Relaxed structures: ScGaN2

Biaxial strain was applied to ScGaN2 in the (001) plane. Positive strain is tensile. Indices refer to the conventional cell of the ordered crystal (C2/m). On the cubic axes of the simpler crystal in which Sc and Ga aren't told apart, (001) is of the type {311}. The atoms and the rest of the lattice relaxed, so that the only stress is the imposed one.

ScGaN2 (C2/m), +1% biaxial strain in the (001) plane, relaxed in PBE (Quantum ESPRESSO):
{"group": "C2/m", "cell": {"a": 10.419, "b": 3.147, "c": 5.355, "beta": 99.51}, "sites": [["Ga", "4i", 0.1286, 0, 0.3745], ["N", "2a", 0, 0, 0], ["N", "2d", 0, 0.5, 0.5], ["N", "4i", 0.2476, 0.5, 0.26], ["Sc", "4i", 0.1229, 0.5, 0.8661]]}

ScGaN2 (C2/m), +2% biaxial strain in the (001) plane, relaxed in PBE (Quantum ESPRESSO):
{"group": "C2/m", "cell": {"a": 10.523, "b": 3.178, "c": 5.323, "beta": 100.19}, "sites": [["Ga", "4i", 0.1287, 0, 0.3754], ["N", "2a", 0, 0, 0], ["N", "2d", 0, 0.5, 0.5], ["N", "4i", 0.2488, 0.5, 0.2603], ["Sc", "4i", 0.1228, 0.5, 0.8675]]}

ScGaN2 (C2/m), +3% biaxial strain in the (001) plane, relaxed in PBE (Quantum ESPRESSO):
{"group": "C2/m", "cell": {"a": 10.626, "b": 3.209, "c": 5.293, "beta": 100.92}, "sites": [["Ga", "4i", 0.1286, 0, 0.3761], ["N", "2a", 0, 0, 0], ["N", "2d", 0, 0.5, 0.5], ["N", "4i", 0.25, 0.5, 0.2606], ["Sc", "4i", 0.1229, 0.5, 0.8691]]}

ScGaN2 (C2/m), +3% biaxial strain in the (001) plane, other dimensions held, relaxed in PBE (Quantum ESPRESSO):
{"group": "C2/m", "cell": {"a": 10.625, "b": 3.209, "c": 5.395, "beta": 99.16}, "sites": [["Ga", "4i", 0.1298, 0, 0.375], ["N", "2a", 0, 0, 0], ["N", "2d", 0, 0.5, 0.5], ["N", "4i", 0.2483, 0.5, 0.26], ["Sc", "4i", 0.1219, 0.5, 0.8652]]}
